Relaxed structures: BeS

A uniaxial stress strained BeS along [001]. Positive strain is tensile. The atoms and the rest of the lattice relaxed, so that the only stress is the imposed one.

BeS (F-43m), relaxed in M06-SX (VASP):
{"group": "F-43m", "cell": {"a": 4.848}, "sites": [["Be", "4a", 0, 0, 0], ["S", "4c", 0.25, 0.25, 0.25]]}

BeS (F-43m), -2% uniaxial strain along [001], relaxed in r2SCAN (VASP):
{"group": "I-4m2", "cell": {"a": 3.466, "c": 4.775}, "sites": [["Be", "2a", 0, 0, 0], ["S", "2c", 0, 0.5, 0.25]]}

BeS (F-43m), -2% uniaxial strain along [001], relaxed in PBEsol (Quantum ESPRESSO):
{"group": "I-4m2", "cell": {"a": 3.441, "c": 4.74}, "sites": [["Be", "2a", 0, 0, 0], ["S", "2d", 0, 0.5, 0.75]]}

BeS (F-43m), -2% uniaxial strain along [001], relaxed in M06-SX (VASP):
{"group": "I-4m2", "cell": {"a": 3.448, "c": 4.751}, "sites": [["Be", "2a", 0, 0, 0], ["S", "2d", 0, 0.5, 0.75]]}

BeS (F-43m), -1% uniaxial strain along [001], relaxed in r2SCAN (VASP):
{"group": "I-4m2", "cell": {"a": 3.455, "c": 4.824}, "sites": [["Be", "2a", 0, 0, 0], ["S", "2d", 0, 0.5, 0.75]]}

BeS (F-43m), -1% uniaxial strain along [001], relaxed in PBEsol (Quantum ESPRESSO):
{"group": "I-4m2", "cell": {"a": 3.43, "c": 4.789}, "sites": [["Be", "2a", 0, 0, 0], ["S", "2d", 0, 0.5, 0.75]]}

BeS (F-43m), -1% uniaxial strain along [001], relaxed in M06-SX (VASP):
{"group": "I-4m2", "cell": {"a": 3.439, "c": 4.799}, "sites": [["Be", "2a", 0, 0, 0], ["S", "2d", 0, 0.5, 0.75]]}

BeS (F-43m), +1% uniaxial strain along [001], relaxed in r2SCAN (VASP):
{"group": "I-4m2", "cell": {"a": 3.436, "c": 4.922}, "sites": [["Be", "2a", 0, 0, 0], ["S", "2d", 0, 0.5, 0.75]]}

BeS (F-43m), +1% uniaxial strain along [001], relaxed in PBEsol (Quantum ESPRESSO):
{"group": "I-4m2", "cell": {"a": 3.41, "c": 4.885}, "sites": [["Be", "2a", 0, 0, 0], ["S", "2d", 0, 0.5, 0.75]]}

BeS (F-43m), +1% uniaxial strain along [001], relaxed in M06-SX (VASP):
{"group": "I-4m2", "cell": {"a": 3.419, "c": 4.896}, "sites": [["Be", "2a", 0, 0, 0], ["S", "2d", 0, 0.5, 0.75]]}

BeS (F-43m), +2% uniaxial strain along [001], relaxed in r2SCAN (VASP):
{"group": "I-4m2", "cell": {"a": 3.427, "c": 4.97}, "sites": [["Be", "2a", 0, 0, 0], ["S", "2d", 0, 0.5, 0.75]]}

BeS (F-43m), +2% uniaxial strain along [001], relaxed in PBEsol (Quantum ESPRESSO):
{"group": "I-4m2", "cell": {"a": 3.401, "c": 4.934}, "sites": [["Be", "2a", 0, 0, 0], ["S", "2d", 0, 0.5, 0.75]]}

BeS (F-43m), +2% uniaxial strain along [001], relaxed in M06-SX (VASP):
{"group": "I-4m2", "cell": {"a": 3.409, "c": 4.945}, "sites": [["Be", "2a", 0, 0, 0], ["S", "2d", 0, 0.5, 0.75]]}

BeS (F-43m), +2% uniaxial strain along [001], other dimensions held, relaxed in r2SCAN (VASP):
{"group": "I-4m2", "cell": {"a": 3.446, "c": 4.97}, "sites": [["Be", "2a", 0, 0, 0], ["S", "2d", 0, 0.5, 0.75]]}

BeS (F-43m), +2% uniaxial strain along [001], other dimensions held, relaxed in PBEsol (Quantum ESPRESSO):
{"group": "I-4m2", "cell": {"a": 3.42, "c": 4.934}, "sites": [["Be", "2a", 0, 0, 0], ["S", "2d", 0, 0.5, 0.75]]}

BeS (F-43m), +2% uniaxial strain along [001], other dimensions held, relaxed in M06-SX (VASP):
{"group": "I-4m2", "cell": {"a": 3.428, "c": 4.945}, "sites": [["Be", "2a", 0, 0, 0], ["S", "2d", 0, 0.5, 0.75]]}
